Computed properties of Pb2OH2 (P42/nmc)

This crystal was derived from Pb2OF2 (P42/nmc) by replacing F by H.

PBEsol: plane-wave DFT (our DFT code), gave the structure
r2SCANh: hybrid DFT (VASP), at the PBEsol geometry

Computing times, on virtual CPUs of a shared Intel Xeon (Granite Rapids) server
Method | k-points | One run
PBEsol (our DFT code) | 3×3×4 | 87 s on 1 CPU
r2SCANh (VASP) | 2×2×2 | not given
One run is the wall time to compute the 20-atom cell from scratch, at fixed geometry with those k-points, plus any analysis of its bands, orbitals and charges, which differs between methods.

A machine-learned potential finds that this structure, once disturbed, distorts and gains at least 18 meV per atom. The r2SCANh k-mesh misses a band edge, which was reached by a step of 0.16 eV along the PBEsol bands. Spin-orbit coupling is left out of the properties listed below, though the crystal holds Pb. In PBEsol, the conduction edge lies off the points of symmetry and was only roughly located, which at times puts the electron mass 10% or more off.

Property | PBEsol | r2SCANh
Band gap (eV) | 0.69 | 1.50
Formation energy (eV/atom) | −0.209 | n/a
Volume per atom (Å³) | 16.76 | n/a
Bulk modulus (GPa) | 31 | n/a
Harmonic-mean electron mass (m_e) | 0.179 | n/a
Harmonic-mean hole mass (m_e) | 0.43 | n/a

In PBEsol the gap is nearly direct.

At 0 K, PBEsol finds no imaginary vibration at the zone centre. The machine-learned potential SevenNet-l3i5 relaxes the crystal into a higher symmetry, or very nearly so.

The crystal is tetragonal (P42/nmc). Its primitive cell in fractional coordinates:
a, b, c = 7.731, 7.731, 5.608 Å; α, β, γ = 90°, 90°, 90°
O 0 0.5 0.947
O 0 0.5 0.447
O 0.5 0 0.553
O 0.5 0 0.053
H 0.6997 0.3003 0.5
H 0.1997 0.1997 0
H 0.8003 0.8003 0
H 0.3003 0.6997 0.5
H 0.1997 0.8003 0
H 0.6997 0.6997 0.5
H 0.3003 0.3003 0.5
H 0.8003 0.1997 0
Pb 0.2389 0.5 0.2213
Pb 0.7611 0.5 0.2213
Pb 0 0.2611 0.7213
Pb 0 0.7389 0.7213
Pb 0.5 0.2389 0.7787
Pb 0.2611 0 0.2787
Pb 0.7389 0 0.2787
Pb 0.5 0.7611 0.7787